Relaxed structures: MgSn3O4

Sheets with different numbers of (001) layers were taken from layered MgSn3O4, stacked as in the bulk. Indices refer to the conventional cell of the ordered crystal (I4mm). Each sheet stands free in vacuum, and its atoms and in-plane lattice relaxed.

A sheet of MgSn3O4 (I4mm), 1 layer, relaxed in PBE+D3(BJ) (GPAW):
8
Lattice="5.4459 0 0 0 5.4459 0 0 0 15.2739" pbc="T T F"
Sn 2.723 0 6.484
Sn 0 2.723 6.484
O 1.353 1.353 7.645
O 4.092 1.353 7.645
O 1.353 4.092 7.645
O 4.092 4.092 7.645
Mg 2.723 2.723 8.113
Sn 0 0 8.776

A sheet of MgSn3O4 (I4mm), 2 layers, relaxed in PBE+D3(BJ) (GPAW):
16
Lattice="5.4412 0 0 0 5.4412 0 0 0 19.8687" pbc="T T F"
Sn 2.721 0 6.488
Sn 0 2.721 6.488
O 1.352 1.352 7.641
O 4.09 1.352 7.641
O 1.352 4.09 7.641
O 4.09 4.09 7.641
Mg 2.721 2.721 8.184
Sn 0 0 8.744
Sn 2.721 0 11.088
Sn 0 2.721 11.088
O 1.375 1.375 12.242
O 4.066 1.375 12.242
O 1.375 4.066 12.242
O 4.066 4.066 12.242
Mg 0 0 12.644
Sn 2.721 2.721 13.38
